Relaxed structures: Ni9Ga2As

One point defect at a time was put into Ni9Ga2As: Ga vacancy; Ni-on-Ga antisite. The perfect cell has 48 atoms. Its lattice was held, and the atoms relaxed.

Ni9Ga2As (P4/mmm), spin-polarized, relaxed in r2SCAN:
{"group": "P4/mmm", "cell": {"a": 3.534, "c": 10.653}, "sites": [["As", "1c", 0.5, 0.5, 0], ["Ga", "2h", 0.5, 0.5, 0.3354], ["Ni", "1a", 0, 0, 0], ["Ni", "2e", 0, 0.5, 0.5], ["Ni", "2g", 0, 0, 0.3328], ["Ni", "4i", 0, 0.5, 0.1666]]}

A neutral Ga vacancy in Ni9Ga2As (P4/mmm), 48-atom cell, spin-polarized, relaxed in r2SCAN:
{"group": "I4mm", "cell": {"a": 7.068, "c": 21.305}, "sites": [["As", "2a", 0, 0, 0.2529], ["As", "2a", 0, 0, 0.7502], ["As", "4b", 0, 0.5, 0.2509], ["Ga", "2a", 0, 0, 0.0822], ["Ga", "2a", 0, 0, 0.5813], ["Ga", "2a", 0, 0, 0.9173], ["Ga", "4b", 0, 0.5, 0.0813], ["Ga", "4b", 0, 0.5, 0.4177], ["Ni", "8c", 0.2465, 0.2465, 0.4164], ["Ni", "8c", 0.2494, 0.2494, 0.2502], ["Ni", "8c", 0.2495, 0.2495, 0.5833], ["Ni", "8d", 0, 0.2456, 0.498], ["Ni", "8d", 0, 0.2465, 0.3354], ["Ni", "8d", 0, 0.2501, 0.1668], ["Ni", "8d", 0, 0.2502, 0.6664], ["Ni", "8d", 0, 0.2504, 0.9994], ["Ni", "8d", 0, 0.2511, 0.8335]]}

A neutral Ga vacancy in Ni9Ga2As (P4/mmm), 48-atom cell, spin-polarized, relaxed in PBEsol:
{"group": "I4mm", "cell": {"a": 7.05, "c": 21.232}, "sites": [["As", "2a", 0, 0, 0.2527], ["As", "2a", 0, 0, 0.7502], ["As", "4b", 0, 0.5, 0.2508], ["Ga", "2a", 0, 0, 0.0821], ["Ga", "2a", 0, 0, 0.5814], ["Ga", "2a", 0, 0, 0.9174], ["Ga", "4b", 0, 0.5, 0.0813], ["Ga", "4b", 0, 0.5, 0.4178], ["Ni", "8c", 0.2469, 0.2469, 0.4162], ["Ni", "8c", 0.2495, 0.2495, 0.5835], ["Ni", "8c", 0.2495, 0.2495, 0.2503], ["Ni", "8d", 0, 0.2456, 0.498], ["Ni", "8d", 0, 0.247, 0.3349], ["Ni", "8d", 0, 0.2501, 0.1672], ["Ni", "8d", 0, 0.2502, 0.6669], ["Ni", "8d", 0, 0.2506, 0.9994], ["Ni", "8d", 0, 0.251, 0.8333]]}

A neutral Ni-on-Ga antisite in Ni9Ga2As (P4/mmm), 48-atom cell, spin-polarized, relaxed in r2SCAN:
{"group": "I4mm", "cell": {"a": 7.068, "c": 21.305}, "sites": [["As", "2a", 0, 0, 0.2505], ["As", "2a", 0, 0, 0.7501], ["As", "4b", 0, 0.5, 0.2501], ["Ga", "2a", 0, 0, 0.0822], ["Ga", "2a", 0, 0, 0.5822], ["Ga", "2a", 0, 0, 0.9177], ["Ga", "4b", 0, 0.5, 0.0822], ["Ga", "4b", 0, 0.5, 0.4176], ["Ni", "2a", 0, 0, 0.4175], ["Ni", "8c", 0.2479, 0.2479, 0.4165], ["Ni", "8c", 0.2497, 0.2497, 0.5835], ["Ni", "8c", 0.2497, 0.2497, 0.2501], ["Ni", "8d", 0, 0.2479, 0.499], ["Ni", "8d", 0, 0.2488, 0.3341], ["Ni", "8d", 0, 0.2499, 0.1667], ["Ni", "8d", 0, 0.25, 0.6667], ["Ni", "8d", 0, 0.2502, 0.8336], ["Ni", "8d", 0, 0.2505, 0.9998]]}

A neutral Ni-on-Ga antisite in Ni9Ga2As (P4/mmm), 48-atom cell, spin-polarized, relaxed in PBEsol:
{"group": "I4mm", "cell": {"a": 7.05, "c": 21.232}, "sites": [["As", "2a", 0, 0, 0.2509], ["As", "2a", 0, 0, 0.7504], ["As", "4b", 0, 0.5, 0.2504], ["Ga", "2a", 0, 0, 0.0822], ["Ga", "2a", 0, 0, 0.5821], ["Ga", "2a", 0, 0, 0.9178], ["Ga", "4b", 0, 0.5, 0.082], ["Ga", "4b", 0, 0.5, 0.4177], ["Ni", "2a", 0, 0, 0.4176], ["Ni", "8c", 0.2478, 0.2478, 0.4162], ["Ni", "8c", 0.2497, 0.2497, 0.5838], ["Ni", "8c", 0.2499, 0.2499, 0.25], ["Ni", "8d", 0, 0.2475, 0.4989], ["Ni", "8d", 0, 0.2487, 0.3336], ["Ni", "8d", 0, 0.25, 0.1672], ["Ni", "8d", 0, 0.2501, 0.6671], ["Ni", "8d", 0, 0.2503, 0.8332], ["Ni", "8d", 0, 0.2505, 0.9998]]}
